Hexagonal OsB2 from first principles

OsB2 was built from ReB2 (P63/mmc) by replacing Re by Os.

How was it computed?
Structure relaxed by PBEsol in the program VASP. Relaxed separately: the machine-learned potential PET-OMAD-S.

Computing times, on virtual CPUs of a shared server
Method | k-points | One run
PBEsol (VASP) | 15×15×5 | not given
r2SCAN (Quantum ESPRESSO) | 15×15×5 | 3.9 min on 2 CPUs
PET-OMAD-S | n/a | under 1 s on 1 CPU
One run is the wall time to compute the 6-atom cell from scratch, at fixed geometry with those k-points, plus any analysis of its bands, orbitals and charges, which differs between methods.

The thermal expansion is from quasi-harmonic theory to first order, for the perfect crystal. Against 85 measured crystals, PBEsol's mean coefficient was typically 8% off in insulators and 12% in metals, mostly too low, and one time in ten a quarter off or more. The phonons were computed in supercells, with k-meshes of their own and a smearing of 0.3 eV. The learned potential's expansion is only a rough guide: typically 10% off PBEsol's, and at times a third or more. A metal's electrons add a small part, which the learned potential leaves out. Against 17 measured crystals, PBEsol was typically 15% off along one axis, and one time in ten a third off or more. The c axis is each cell's own axis of highest symmetry.

Where are the atoms?
Hexagonal, P63/mmc (No. 194), with a = 2.921 Å, c = 7.301 Å
B 4f (2/3, 1/3, 0.053)
Os 2c (1/3, 2/3, 1/4)

What does the calculation predict?
Method | Formation energy (eV/atom) | Volume per atom (Å³) | Mean linear thermal expansion coefficient at 300 K (10⁻⁶/K) | Thermal expansion coefficient across the c axis at 300 K (10⁻⁶/K)
PBEsol | −0.225 | 8.99 | 4.13 | 4.06
PET-OMAD-S | −0.232 | 8.94 | 4.55 | 4.46

It has no band gap in PBEsol, and the states at the Fermi level are mainly Os d.

What has been measured?
The measured lattice constant a is 2.916 Å (Xie et al., 2014; one of 2 reports), while PBEsol gives 2.921 Å. The measured lattice constant c is 7.376 Å (Xie et al., 2014; one of 2 reports), while PBEsol gives 7.301 Å. The measured volume per atom is 9.05 Å³ (Xie et al., 2014; one of 2 reports), while PBEsol gives 8.99 Å³.

What is known of its stability?
At 0 K, PBEsol finds no imaginary vibration at the zone centre.